Relaxed structures from a DFT study of interstitial Ti in HfO2 (Pca21)

They can include metastable forms and reference structures, such as a clean host or a free molecule. Learned potentials proposed many of the starting structures, and made any amorphous part.

A periodic cell (Hf32O64Ti, charge +3, net moment 1 μB), relaxed in HSE06:
97
Lattice="10.4923 0 0 5.2462 -10.0601 0 5.2462 0 -10.1175" pbc="T T T"
Hf 10.689 -8.865 -10.068
Hf 10.662 -3.813 -10.115
Hf 13.437 -1.211 -10.058
Hf 8.041 -1.376 -10.048
Hf 16.474 -8.848 -9.942
Ti 13.863 -8.683 -9.93
O 15.016 -10.041 -9.006
O 12.495 -9.784 -9.012
O 15.023 -0.128 -8.904
O 17.724 -9.956 -8.806
O 11.869 -5.188 -8.826
O 17.128 -5.204 -8.83
O 14.491 -4.869 -8.843
O 9.263 -4.788 -8.828
O 13.802 -7.341 -8.5
O 8.605 -7.221 -8.428
O 6.043 -2.768 -8.439
O 11.23 -2.786 -8.358
O 13.854 -2.264 -8.264
O 8.572 -2.193 -8.268
O 11.188 -7.838 -8.225
O 16.541 -7.805 -8.171
Hf 10.254 -6.188 -7.582
Hf 15.533 -6.177 -7.578
Hf 7.664 -3.886 -7.56
Hf 12.883 -3.856 -7.535
Hf 10.315 -1.242 -7.484
Hf 5.054 -1.355 -7.412
Hf 18.299 -8.663 -7.276
Hf 12.868 -8.662 -7.201
O 14.232 -9.951 -6.352
O 6.379 -0.112 -6.356
O 9.011 -9.99 -6.28
O 6.382 -5.237 -6.294
O 11.627 -5.236 -6.289
O 9.012 -4.874 -6.278
O 14.285 -4.871 -6.305
O 11.627 -0.125 -6.331
O 9.491 -7.386 -5.955
O 14.699 -7.378 -6.012
O 6.994 -2.809 -5.861
O 12.281 -2.854 -5.806
O 9.673 -2.228 -5.758
O 4.406 -2.258 -5.68
O 12.153 -7.784 -5.574
O 17.462 -7.823 -5.611
Hf 15.765 -8.905 -5.074
Hf 10.504 -8.924 -4.993
Hf 7.982 -6.168 -4.962
Hf 13.223 -6.14 -4.982
Hf 5.36 -3.889 -4.985
Hf 10.581 -3.883 -5.001
Hf 7.951 -1.215 -5.05
Hf 13.174 -1.232 -5.016
O 9.144 -9.888 -3.764
O 14.414 -9.88 -3.816
O 6.597 -5.202 -3.751
O 11.821 -5.244 -3.756
O 9.23 -4.881 -3.753
O 14.454 -4.853 -3.775
O 6.538 -0.23 -3.816
O 11.761 -0.222 -3.833
O 5.853 -7.905 -3.254
O 8.554 -7.238 -3.252
O 13.816 -7.221 -3.298
O 11.164 -2.853 -3.263
O 8.526 -2.172 -3.284
O 11.111 -7.959 -3.196
O 5.909 -2.846 -3.219
O 3.274 -2.171 -3.22
Hf 7.565 -8.929 -2.65
Hf 12.926 -8.926 -2.581
Hf 10.306 -6.272 -2.47
Hf 5.035 -6.219 -2.488
Hf 12.889 -3.861 -2.534
Hf 7.667 -3.804 -2.502
Hf 5.026 -1.159 -2.495
Hf 10.276 -1.155 -2.521
O 8.894 -9.895 -1.271
O 6.443 -5.177 -1.256
O 3.837 -4.798 -1.269
O 9.088 -4.835 -1.272
O 1.138 -0.156 -1.267
O 14.311 -9.842 -1.248
O 11.682 -5.234 -1.246
O 6.498 -0.217 -1.235
O 12.537 -7.759 -0.876
O 7.203 -7.776 -0.807
O 12.375 -2.914 -0.75
O 9.785 -2.235 -0.801
O 4.601 -7.144 -0.688
O 7.183 -2.865 -0.683
O 4.507 -2.172 -0.738
O 9.813 -7.28 -0.623
Hf 13.327 -6.113 -0.011
Hf 7.967 -5.976 -0.034
Hf 10.653 -3.879 -0.012

A periodic cell (Hf32O64Ti, charge +2, net moment 2 μB), relaxed in HSE06:
97
Lattice="10.4923 0 0 5.2462 -10.0601 0 5.2462 0 -10.1175" pbc="T T T"
Hf 10.628 -8.864 -10.096
Hf 16.231 -8.895 -10.09
Hf 8.08 -1.316 -10.082
Hf 13.36 -1.206 -10.116
Ti 13.654 -8.637 -9.856
O 12.227 -9.973 -8.955
O 14.814 -10.001 -8.939
O 11.895 -5.188 -8.854
O 17.144 -5.188 -8.855
O 9.279 -4.816 -8.859
O 14.522 -4.826 -8.869
O 19.938 -9.937 -8.816
O 12.128 -0.119 -8.841
O 8.594 -7.2 -8.356
O 13.784 -7.245 -8.397
O 6.024 -2.764 -8.396
O 11.181 -7.85 -8.26
O 16.516 -7.856 -8.306
O 11.229 -2.832 -8.348
O 8.605 -2.201 -8.307
O 13.849 -2.205 -8.298
Hf 10.298 -6.183 -7.584
Hf 15.571 -6.203 -7.616
Hf 7.698 -3.867 -7.58
Hf 12.929 -3.848 -7.564
Hf 10.367 -1.206 -7.554
Hf 18.267 -8.842 -7.514
Hf 5.047 -1.247 -7.504
Hf 12.857 -8.787 -7.309
O 9.048 -9.908 -6.274
O 14.294 -9.909 -6.338
O 6.434 -5.236 -6.335
O 11.696 -5.225 -6.319
O 9.06 -4.841 -6.317
O 14.334 -4.845 -6.34
O 6.398 -0.151 -6.326
O 11.686 -0.173 -6.332
O 14.925 -7.263 -5.898
O 7.125 -7.884 -5.755
O 9.722 -7.229 -5.816
O 12.367 -2.863 -5.796
O 7.11 -2.845 -5.817
O 4.492 -2.205 -5.769
O 9.756 -2.192 -5.777
O 12.311 -7.848 -5.611
Hf 15.867 -8.886 -5.097
Hf 5.406 -3.879 -5.053
Hf 8.021 -1.201 -5.05
Hf 10.57 -8.882 -4.992
Hf 8.022 -6.197 -5.047
Hf 13.285 -6.152 -5.033
Hf 10.631 -3.871 -5.041
Hf 13.24 -1.207 -5.042
O 9.214 -9.883 -3.768
O 14.498 -9.863 -3.812
O 6.634 -5.206 -3.802
O 11.869 -5.24 -3.787
O 9.257 -4.857 -3.793
O 14.507 -4.843 -3.804
O 6.615 -0.199 -3.817
O 11.847 -0.208 -3.828
O 5.926 -7.879 -3.313
O 8.577 -7.215 -3.272
O 13.836 -7.194 -3.275
O 11.192 -2.856 -3.262
O 5.948 -2.838 -3.269
O 3.319 -2.179 -3.252
O 8.573 -2.151 -3.263
O 11.157 -7.936 -3.178
Hf 7.634 -8.902 -2.64
Hf 12.97 -8.9 -2.583
Hf 12.93 -3.87 -2.553
Hf 7.687 -3.819 -2.564
Hf 5.072 -6.21 -2.522
Hf 10.313 -6.23 -2.513
Hf 5.067 -1.17 -2.533
Hf 10.329 -1.153 -2.532
O 9.014 -9.843 -1.256
O 14.337 -9.842 -1.254
O 6.467 -5.163 -1.29
O 11.703 -5.24 -1.262
O 3.847 -4.818 -1.282
O 9.123 -4.78 -1.303
O 6.525 -0.239 -1.283
O 1.189 -0.125 -1.283
O 12.503 -7.837 -0.8
O 7.102 -7.729 -0.838
O 1.92 -2.892 -0.765
O 4.559 -2.171 -0.759
O 4.567 -7.159 -0.717
O 9.731 -7.238 -0.654
O 7.202 -2.875 -0.714
O 9.828 -2.159 -0.743
Hf 8.02 -5.959 -0.054
Hf 13.312 -6.152 -0.009
Hf 5.419 -3.834 -0.009
Hf 10.688 -3.846 -0.02

A periodic cell (Hf32O64Ti, charge +1, net moment 1 μB), relaxed in HSE06:
97
Lattice="10.4923 0 0 5.2462 -10.0601 0 5.2462 0 -10.1175" pbc="T T T"
Hf 10.616 -8.852 -10.099
Hf 16.121 -8.906 -10.104
Hf 10.667 -3.844 -10.116
Hf 8.104 -1.27 -10.067
Hf 13.335 -1.191 -10.115
Ti 13.499 -8.654 -9.908
O 14.719 -9.976 -8.897
O 17.137 -5.197 -8.851
O 9.274 -4.826 -8.859
O 14.526 -4.821 -8.856
O 6.86 -0.018 -8.892
O 19.861 -9.898 -8.829
O 11.89 -5.203 -8.845
O 12.044 -0.158 -8.84
O 13.783 -7.254 -8.379
O 6.012 -2.791 -8.36
O 11.184 -7.854 -8.29
O 16.49 -7.868 -8.318
O 8.583 -7.196 -8.339
O 11.232 -2.842 -8.332
O 8.62 -2.216 -8.294
O 13.853 -2.186 -8.296
Hf 18.242 -8.861 -7.551
Hf 10.312 -6.184 -7.588
Hf 15.561 -6.21 -7.611
Hf 7.699 -3.87 -7.58
Hf 12.944 -3.85 -7.576
Hf 5.076 -1.198 -7.551
Hf 10.365 -1.201 -7.561
Hf 12.884 -8.835 -7.346
O 9.066 -9.89 -6.299
O 14.31 -9.915 -6.315
O 6.437 -5.235 -6.332
O 11.705 -5.221 -6.316
O 9.071 -4.838 -6.32
O 14.335 -4.844 -6.33
O 6.412 -0.166 -6.296
O 11.702 -0.182 -6.332
O 14.954 -7.253 -5.875
O 7.143 -7.889 -5.777
O 9.749 -7.213 -5.811
O 7.146 -2.859 -5.794
O 12.393 -2.865 -5.793
O 4.527 -2.189 -5.795
O 9.781 -2.185 -5.763
O 12.334 -7.847 -5.65
Hf 15.88 -8.891 -5.1
Hf 8.03 -6.198 -5.061
Hf 5.415 -3.867 -5.053
Hf 13.272 -1.202 -5.063
Hf 10.596 -8.871 -5.002
Hf 13.294 -6.161 -5.032
Hf 10.65 -3.866 -5.041
Hf 8.035 -1.206 -5.026
O 9.234 -9.884 -3.785
O 14.519 -9.864 -3.797
O 6.657 -5.206 -3.798
O 11.89 -5.227 -3.781
O 9.273 -4.851 -3.794
O 14.536 -4.851 -3.795
O 6.636 -0.186 -3.8
O 11.869 -0.213 -3.826
O 5.935 -7.872 -3.355
O 8.594 -7.216 -3.301
O 13.839 -7.195 -3.265
O 11.198 -2.852 -3.254
O 5.968 -2.828 -3.275
O 3.339 -2.188 -3.274
O 11.173 -7.914 -3.198
O 8.59 -2.15 -3.237
Hf 7.643 -8.885 -2.659
Hf 12.967 -8.889 -2.561
Hf 5.094 -6.215 -2.51
Hf 10.31 -6.218 -2.511
Hf 12.941 -3.857 -2.536
Hf 7.695 -3.829 -2.543
Hf 5.076 -1.166 -2.529
Hf 10.346 -1.151 -2.517
O 9.061 -9.839 -1.268
O 14.343 -9.844 -1.257
O 11.698 -5.236 -1.255
O 6.45 -5.138 -1.287
O 3.837 -4.825 -1.275
O 9.125 -4.79 -1.293
O 6.52 -0.234 -1.279
O 1.23 -0.093 -1.267
O 7.014 -7.673 -0.95
O 12.459 -7.851 -0.778
O 1.914 -2.87 -0.761
O 4.572 -2.181 -0.761
O 9.7 -7.258 -0.689
O 4.524 -7.166 -0.719
O 7.204 -2.865 -0.708
O 9.833 -2.139 -0.72
Hf 13.291 -6.166 -0.007
Hf 8.031 -6.035 -0.034
Hf 10.685 -3.839 -0.011

A periodic cell (Hf32O64Ti), relaxed in HSE06:
97
Lattice="10.4923 0 0 5.2462 -10.0601 0 5.2462 0 -10.1175" pbc="T T T"
Hf 15.967 -8.931 -10.089
Hf 10.577 -8.823 -10.072
Hf 18.48 -6.187 -10.109
Hf 10.632 -3.848 -10.072
Hf 15.893 -3.846 -10.102
Hf 13.298 -1.179 -10.09
Ti 13.266 -8.742 -9.979
Hf 8.075 -1.304 -10.035
O 14.57 -9.94 -8.802
O 19.782 -9.88 -8.811
O 11.869 -5.204 -8.821
O 17.102 -5.213 -8.827
O 9.246 -4.853 -8.834
O 14.496 -4.824 -8.834
O 11.937 -0.198 -8.818
O 6.748 -0.116 -8.818
O 13.792 -7.272 -8.425
O 16.452 -7.883 -8.317
O 11.227 -7.846 -8.328
O 8.573 -7.22 -8.326
O 11.209 -2.856 -8.281
O 5.988 -2.818 -8.325
O 8.616 -2.25 -8.271
O 13.836 -2.176 -8.274
Hf 18.199 -8.884 -7.561
Hf 10.308 -6.204 -7.572
Hf 15.524 -6.228 -7.6
Hf 7.673 -3.892 -7.55
Hf 5.083 -1.168 -7.561
Hf 12.936 -3.846 -7.55
Hf 10.335 -1.2 -7.533
Hf 12.949 -8.908 -7.39
O 9.069 -9.882 -6.293
O 14.325 -9.942 -6.253
O 6.412 -5.241 -6.31
O 11.689 -5.222 -6.298
O 9.061 -4.852 -6.304
O 14.314 -4.863 -6.304
O 6.43 -0.185 -6.264
O 11.707 -0.204 -6.299
O 14.944 -7.282 -5.876
O 7.135 -7.886 -5.8
O 9.754 -7.22 -5.808
O 7.157 -2.876 -5.759
O 12.405 -2.87 -5.753
O 4.536 -2.188 -5.783
O 12.346 -7.856 -5.7
O 9.78 -2.198 -5.738
Hf 15.893 -8.905 -5.069
Hf 8.016 -6.206 -5.056
Hf 10.619 -8.875 -5.008
Hf 13.285 -6.194 -5.014
Hf 5.403 -3.869 -5.026
Hf 10.653 -3.87 -5.019
Hf 8.034 -1.217 -4.979
Hf 13.287 -1.192 -5.034
O 9.262 -9.886 -3.771
O 14.533 -9.874 -3.757
O 6.672 -5.205 -3.774
O 11.898 -5.227 -3.766
O 14.552 -4.876 -3.764
O 9.273 -4.843 -3.776
O 6.649 -0.178 -3.766
O 11.886 -0.213 -3.768
O 5.937 -7.86 -3.385
O 8.601 -7.212 -3.329
O 13.833 -7.215 -3.253
O 5.975 -2.817 -3.265
O 3.345 -2.207 -3.258
O 11.181 -7.894 -3.221
O 11.19 -2.852 -3.227
O 8.602 -2.148 -3.191
Hf 7.663 -8.84 -2.582
Hf 12.945 -8.885 -2.514
Hf 5.104 -6.251 -2.462
Hf 10.284 -6.225 -2.504
Hf 12.937 -3.869 -2.519
Hf 7.681 -3.824 -2.515
Hf 5.068 -1.163 -2.501
Hf 10.359 -1.14 -2.475
O 6.398 -5.082 -1.268
O 9.088 -4.805 -1.265
O 9.094 -9.911 -1.224
O 14.326 -9.864 -1.242
O 11.656 -5.24 -1.235
O 3.79 -4.838 -1.242
O 6.493 -0.228 -1.248
O 1.281 -0.036 -1.19
O 6.871 -7.543 -1.036
O 12.354 -7.86 -0.752
O 9.599 -7.299 -0.767
O 12.368 -2.878 -0.751
O 4.415 -7.182 -0.725
O 7.185 -2.853 -0.674
O 4.547 -2.21 -0.736
O 9.822 -2.129 -0.678
Hf 7.977 -6.068 -0.018

A periodic cell (Hf32O64Ti, charge -1, net moment 1 μB), relaxed in HSE06:
97
Lattice="10.4923 0 0 5.2462 -10.0601 0 5.2462 0 -10.1175" pbc="T T T"
Hf 16.015 -8.931 -10.076
Hf 10.658 -8.841 -10.082
Hf 18.491 -6.191 -10.109
Hf 10.629 -3.848 -10.078
Hf 8.065 -1.277 -10.064
Hf 13.311 -1.174 -10.103
Ti 13.443 -8.66 -9.943
O 6.793 -0.072 -8.871
O 14.616 -9.95 -8.803
O 19.812 -9.878 -8.825
O 11.848 -5.21 -8.813
O 17.1 -5.209 -8.83
O 9.238 -4.838 -8.833
O 14.497 -4.797 -8.83
O 11.975 -0.203 -8.811
O 13.79 -7.227 -8.367
O 11.168 -7.864 -8.264
O 16.462 -7.88 -8.304
O 8.551 -7.195 -8.305
O 11.205 -2.855 -8.289
O 5.988 -2.804 -8.338
O 8.601 -2.233 -8.278
O 13.83 -2.171 -8.271
Hf 18.211 -8.879 -7.562
Hf 10.294 -6.199 -7.565
Hf 15.522 -6.22 -7.598
Hf 7.671 -3.882 -7.559
Hf 12.929 -3.846 -7.557
Hf 5.073 -1.173 -7.564
Hf 10.335 -1.196 -7.54
Hf 12.93 -8.893 -7.402
O 9.069 -9.879 -6.3
O 14.331 -9.928 -6.263
O 6.412 -5.232 -6.306
O 11.687 -5.223 -6.295
O 14.309 -4.854 -6.303
O 9.049 -4.847 -6.299
O 6.422 -0.19 -6.282
O 11.712 -0.2 -6.308
O 7.137 -7.887 -5.797
O 14.962 -7.26 -5.848
O 9.75 -7.208 -5.781
O 7.143 -2.87 -5.767
O 12.393 -2.866 -5.76
O 4.528 -2.19 -5.793
O 12.346 -7.862 -5.664
O 9.772 -2.199 -5.741
Hf 15.898 -8.904 -5.067
Hf 10.614 -8.876 -5.007
Hf 8.012 -6.214 -5.039
Hf 13.285 -6.197 -5.014
Hf 5.396 -3.868 -5.024
Hf 10.645 -3.876 -5.019
Hf 8.024 -1.205 -5.002
Hf 13.276 -1.185 -5.038
O 9.262 -9.9 -3.786
O 14.51 -9.872 -3.773
O 6.66 -5.21 -3.769
O 11.892 -5.233 -3.769
O 14.546 -4.878 -3.764
O 9.261 -4.848 -3.777
O 6.638 -0.185 -3.78
O 11.862 -0.239 -3.79
O 5.911 -7.875 -3.367
O 8.586 -7.219 -3.3
O 5.956 -2.827 -3.261
O 3.333 -2.217 -3.272
O 11.169 -7.911 -3.204
O 13.823 -7.207 -3.235
O 11.175 -2.874 -3.23
O 8.566 -2.159 -3.218
Hf 7.648 -8.87 -2.535
Hf 12.945 -8.894 -2.522
Hf 5.099 -6.255 -2.46
Hf 10.27 -6.236 -2.494
Hf 12.93 -3.876 -2.52
Hf 7.673 -3.83 -2.509
Hf 5.053 -1.161 -2.502
Hf 10.334 -1.153 -2.508
O 6.392 -5.089 -1.269
O 9.097 -4.795 -1.273
O 1.19 -0.152 -1.254
O 6.511 -0.245 -1.262
O 9.098 -9.908 -1.23
O 14.331 -9.855 -1.25
O 11.667 -5.245 -1.239
O 3.791 -4.843 -1.245
O 6.906 -7.572 -1.022
O 12.4 -7.86 -0.76
O 12.37 -2.883 -0.756
O 9.658 -7.261 -0.733
O 4.46 -7.175 -0.686
O 7.179 -2.854 -0.674
O 4.543 -2.213 -0.745
O 9.8 -2.151 -0.698
Hf 7.976 -6.068 -0.005
Hf 10.648 -3.85 0

A periodic cell (Hf32O64Ti, charge -2), relaxed in HSE06:
97
Lattice="10.4923 0 0 5.2462 -10.0601 0 5.2462 0 -10.1175" pbc="T T T"
Hf 15.888 -3.878 -10.109
Hf 7.995 -1.134 -10.094
Hf 13.185 -6.31 -10.005
O 14.453 -9.87 -8.888
O 19.661 -9.887 -8.919
O 17.149 -5.236 -8.852
O 11.959 -5.024 -8.878
O 9.239 -4.772 -8.891
O 11.795 -0.25 -8.883
O 11.731 -10.058 -8.78
O 11.454 -7.452 -8.776
O 14.543 -4.854 -8.84
O 16.405 -7.884 -8.368
O 8.604 -7.21 -8.35
O 5.982 -2.875 -8.328
O 11.168 -2.842 -8.266
O 13.829 -2.188 -8.333
O 8.518 -2.131 -8.278
O 13.851 -7.175 -8.22
Ti 10.144 -8.592 -7.682
Hf 18.066 -8.94 -7.595
Hf 15.59 -6.205 -7.593
Hf 10.369 -6.04 -7.644
Hf 7.695 -3.859 -7.587
Hf 12.989 -3.825 -7.562
Hf 10.279 -1.157 -7.604
Hf 5.075 -1.207 -7.537
Hf 12.892 -8.841 -7.435
O 9.086 -9.922 -6.371
O 14.375 -9.882 -6.315
O 6.519 -5.276 -6.332
O 11.778 -5.253 -6.309
O 9.138 -4.812 -6.329
O 14.387 -4.835 -6.32
O 11.698 -0.26 -6.308
O 6.606 -0.496 -6.209
O 9.831 -7.253 -5.953
O 7.174 -7.932 -5.783
O 15.089 -7.188 -5.765
O 4.54 -2.244 -5.761
O 9.816 -2.201 -5.772
O 7.226 -2.982 -5.72
O 12.434 -2.892 -5.743
O 12.564 -7.95 -5.588
Hf 10.792 -8.976 -5.109
Hf 15.902 -8.911 -5.069
Hf 8.105 -6.245 -5.11
Hf 5.47 -3.898 -5.051
Hf 13.308 -1.185 -5.068
Hf 13.339 -6.186 -5.03
Hf 10.695 -3.876 -5.044
Hf 8.096 -1.234 -5.031
O 9.299 -9.925 -3.837
O 14.543 -9.904 -3.801
O 6.705 -5.266 -3.795
O 11.935 -5.223 -3.777
O 9.313 -4.892 -3.799
O 14.56 -4.852 -3.791
O 11.902 -0.225 -3.811
O 6.694 -0.23 -3.741
O 8.622 -7.261 -3.353
O 5.952 -7.917 -3.288
O 11.209 -7.882 -3.218
O 13.845 -7.195 -3.243
O 5.945 -2.894 -3.232
O 11.197 -2.881 -3.237
O 3.327 -2.185 -3.238
O 8.598 -2.233 -3.218
Hf 7.724 -8.919 -2.611
Hf 12.933 -8.869 -2.538
Hf 5.098 -6.218 -2.545
Hf 10.305 -6.24 -2.495
Hf 7.703 -3.904 -2.5
Hf 12.947 -3.853 -2.502
Hf 5.085 -1.181 -2.535
Hf 10.32 -1.196 -2.519
O 9.075 -9.873 -1.301
O 14.312 -9.902 -1.327
O 11.682 -5.227 -1.258
O 3.831 -4.824 -1.272
O 1.257 -0.271 -1.267
O 6.45 -0.185 -1.264
O 6.411 -5.219 -1.244
O 9.025 -4.891 -1.236
O 7.187 -7.881 -0.929
O 4.466 -7.192 -0.818
O 12.382 -7.895 -0.724
O 9.738 -7.215 -0.702
O 1.915 -2.876 -0.695
O 7.13 -2.829 -0.749
O 9.77 -2.199 -0.727
O 4.495 -2.125 -0.694
Hf 5.431 -8.82 -0.136
Hf 10.618 -8.909 -0.017
Hf 13.284 -6.217 -0.005
Hf 5.418 -3.801 -0.007
Hf 8.037 -1.146 -0.006

A periodic cell (Hf32O64Ti, charge +1, net moment 3 μB), relaxed in HSE06:
97
Lattice="10.4923 0 0 5.2462 -10.0601 0 5.2462 0 -10.1175" pbc="T T T"
Hf 10.648 -8.863 -10.108
Hf 16.211 -8.898 -10.068
Hf 8.071 -1.306 -10.094
Ti 13.69 -8.609 -9.883
O 12.215 -9.983 -8.966
O 14.803 -10.01 -8.922
O 17.136 -5.188 -8.852
O 9.269 -4.814 -8.855
O 14.52 -4.801 -8.858
O 19.938 -9.929 -8.826
O 11.874 -5.187 -8.839
O 12.122 -0.132 -8.827
O 6.023 -2.762 -8.402
O 16.522 -7.853 -8.296
O 11.183 -7.838 -8.278
O 8.593 -7.196 -8.35
O 13.81 -7.187 -8.33
O 11.231 -2.831 -8.344
O 8.605 -2.204 -8.306
O 13.847 -2.195 -8.294
Hf 10.3 -6.177 -7.584
Hf 15.565 -6.193 -7.607
Hf 7.695 -3.863 -7.58
Hf 12.934 -3.848 -7.568
Hf 10.368 -1.204 -7.553
Hf 18.268 -8.841 -7.519
Hf 5.054 -1.24 -7.513
Hf 12.871 -8.787 -7.36
O 9.058 -9.903 -6.287
O 14.3 -9.898 -6.337
O 6.441 -5.224 -6.322
O 11.698 -5.221 -6.315
O 9.062 -4.836 -6.314
O 14.334 -4.836 -6.327
O 6.407 -0.152 -6.334
O 11.695 -0.175 -6.328
O 14.958 -7.241 -5.863
O 7.138 -7.884 -5.763
O 9.732 -7.223 -5.818
O 12.371 -2.859 -5.796
O 7.113 -2.836 -5.819
O 4.502 -2.202 -5.776
O 9.759 -2.188 -5.77
O 12.327 -7.848 -5.633
Hf 15.874 -8.885 -5.095
Hf 8.022 -1.191 -5.054
Hf 10.587 -8.88 -5.005
Hf 8.026 -6.2 -5.042
Hf 13.291 -6.162 -5.032
Hf 5.411 -3.874 -5.04
Hf 10.637 -3.87 -5.038
Hf 13.249 -1.198 -5.045
O 9.23 -9.887 -3.789
O 14.499 -9.865 -3.812
O 6.648 -5.209 -3.79
O 11.879 -5.235 -3.787
O 9.264 -4.858 -3.788
O 14.523 -4.853 -3.793
O 6.621 -0.198 -3.817
O 11.853 -0.214 -3.822
O 5.918 -7.883 -3.335
O 8.583 -7.229 -3.286
O 13.832 -7.196 -3.265
O 11.189 -2.861 -3.26
O 5.951 -2.84 -3.265
O 3.324 -2.193 -3.271
O 8.566 -2.157 -3.265
O 11.164 -7.93 -3.194
Hf 7.632 -8.904 -2.606
Hf 12.964 -8.898 -2.576
Hf 5.086 -6.222 -2.511
Hf 10.3 -6.237 -2.504
Hf 12.934 -3.873 -2.55
Hf 7.688 -3.826 -2.54
Hf 5.058 -1.165 -2.53
Hf 10.322 -1.159 -2.539
O 8.999 -9.914 -1.294
O 14.334 -9.844 -1.256
O 11.696 -5.237 -1.263
O 6.441 -5.145 -1.28
O 3.831 -4.828 -1.277
O 9.104 -4.809 -1.288
O 6.519 -0.237 -1.28
O 1.168 -0.144 -1.285
O 7.061 -7.703 -0.924
O 12.495 -7.836 -0.801
O 1.909 -2.889 -0.771
O 4.552 -2.19 -0.764
O 9.813 -2.17 -0.75
O 4.552 -7.162 -0.711
O 9.752 -7.24 -0.678
O 7.195 -2.863 -0.709
Hf 13.302 -6.159 -0.009
Hf 7.991 -6.022 -0.017
Hf 10.67 -3.856 -0.024
Hf 5.413 -3.836 -0.003
Hf 8.108 -1.198 0.001

A periodic cell (Hf32O64Ti, charge +4), relaxed in DD-RSH-CAM:
97
Lattice="10.4923 0 0 5.2462 -10.0601 0 5.2462 0 -10.1175" pbc="T T T"
Hf 18.533 -6.292 -10.086
Hf 13.338 -6.227 -10.078
Hf 10.683 -3.819 -10.075
Hf 13.331 -1.175 -10.084
O 20.029 -9.942 -8.866
O 14.539 -4.804 -8.864
O 6.763 -0.173 -8.87
O 14.563 -9.879 -8.842
O 17.196 -5.257 -8.835
O 11.944 -5.18 -8.828
O 9.296 -4.948 -8.847
O 11.882 -0.202 -8.825
O 16.3 -7.726 -8.51
O 11.123 -7.819 -8.368
O 6.03 -2.94 -8.39
O 8.615 -2.305 -8.447
O 13.76 -7.155 -8.295
O 11.191 -2.873 -8.283
O 13.891 -2.167 -8.329
O 8.507 -7.483 -8.216
Hf 15.516 -6.098 -7.594
Hf 10.465 -5.975 -7.57
Hf 7.722 -3.914 -7.601
Hf 12.963 -3.791 -7.581
Hf 5.153 -1.408 -7.575
Hf 12.931 -8.877 -7.547
Ti 9.7 -8.702 -7.456
Hf 10.138 -1.258 -7.517
Hf 17.44 -8.847 -7.369
O 8.554 -9.901 -6.521
O 11.061 -9.734 -6.547
O 8.507 -0.206 -6.409
O 6.467 -5.185 -6.302
O 11.758 -5.149 -6.278
O 9.12 -4.909 -6.318
O 14.342 -4.79 -6.294
O 16.29 -9.969 -6.241
O 9.795 -7.364 -6.03
O 7.041 -2.749 -5.968
O 14.988 -7.247 -5.927
O 12.363 -2.739 -5.852
O 9.715 -2.309 -5.754
O 4.536 -2.148 -5.791
O 12.407 -7.823 -5.732
O 7.021 -7.778 -5.623
Hf 8.066 -6.174 -5.03
Hf 13.368 -6.203 -5.046
Hf 5.446 -3.857 -5.04
Hf 10.734 -3.845 -4.981
Hf 13.307 -1.226 -4.967
Hf 8.042 -1.393 -4.868
Hf 10.733 -8.649 -4.7
Hf 15.781 -8.635 -4.68
O 6.732 -0.099 -3.859
O 9.386 -9.957 -3.843
O 14.592 -10.02 -3.755
O 6.744 -5.213 -3.761
O 12.01 -5.219 -3.76
O 9.345 -4.892 -3.777
O 12 -0.099 -3.813
O 14.623 -4.893 -3.748
O 8.946 -7.402 -3.528
O 14.172 -7.427 -3.462
O 6.175 -2.771 -3.39
O 11.354 -2.841 -3.289
O 3.471 -2.251 -3.299
O 8.742 -2.294 -3.163
O 6.179 -7.807 -3.052
O 11.495 -7.765 -3.103
Hf 7.864 -8.903 -2.542
Hf 13.099 -8.941 -2.478
Hf 10.405 -6.156 -2.463
Hf 13.049 -3.88 -2.481
Hf 5.173 -1.222 -2.543
Hf 10.439 -1.245 -2.481
Hf 5.148 -6.165 -2.414
Hf 7.768 -3.893 -2.444
O 9.201 -9.911 -1.299
O 9.163 -4.874 -1.254
O 1.363 -0.224 -1.318
O 6.576 -0.235 -1.306
O 14.459 -9.905 -1.235
O 11.796 -5.256 -1.232
O 6.515 -5.197 -1.21
O 3.875 -4.907 -1.22
O 9.776 -7.257 -0.82
O 1.942 -2.853 -0.774
O 4.58 -2.219 -0.815
O 12.477 -7.962 -0.709
O 7.261 -7.914 -0.709
O 4.55 -7.26 -0.727
O 7.194 -2.85 -0.693
O 9.833 -2.19 -0.702
Hf 5.558 -8.943 -0.145
Hf 10.679 -8.941 -0.068
Hf 10.728 -3.875 -0.026
Hf 2.85 -1.179 -0.007
